Relaxed structures: HfCo2

In HfCo2, one Co atom in 16 was replaced by Fe, Zn or Pt. All runs used one cell of 24 atoms, in which the atoms and the lattice relaxed.

Fe substituting for Co in HfCo2 (Fd-3m), 1 in 16, spin-polarized, relaxed in PBEsol (VASP):
{"group": "R-3m", "cell": {"a": 9.582, "c": 11.678}, "sites": [["Co", "9e", 0, 0.5, 0], ["Co", "18g", 0, 0.2499, 0.5], ["Co", "18h", 0.0838, 0.1675, 0.1652], ["Fe", "3a", 0, 0, 0], ["Hf", "6c", 0, 0, 0.375], ["Hf", "18h", 0.0019, 0.501, 0.3747]]}

Zn substituting for Co in HfCo2 (Fd-3m), 1 in 16, spin-polarized, relaxed in PBEsol (VASP):
{"group": "R-3m", "cell": {"a": 9.646, "c": 11.66}, "sites": [["Co", "9e", 0, 0.5, 0], ["Co", "18g", 0, 0.2496, 0.5], ["Co", "18h", 0.0845, 0.1689, 0.1691], ["Hf", "6c", 0, 0, 0.3763], ["Hf", "18h", 0.0044, 0.5022, 0.3747], ["Zn", "3a", 0, 0, 0]]}

Pt substituting for Co in HfCo2 (Fd-3m), 1 in 16, spin-polarized, relaxed in PBEsol (VASP):
{"group": "R-3m", "cell": {"a": 9.603, "c": 11.858}, "sites": [["Co", "9e", 0, 0.5, 0], ["Co", "18g", 0, 0.2498, 0.5], ["Co", "18h", 0.0844, 0.1687, 0.173], ["Hf", "6c", 0, 0, 0.3771], ["Hf", "18h", 0.0037, 0.5018, 0.3755], ["Pt", "3a", 0, 0, 0]]}
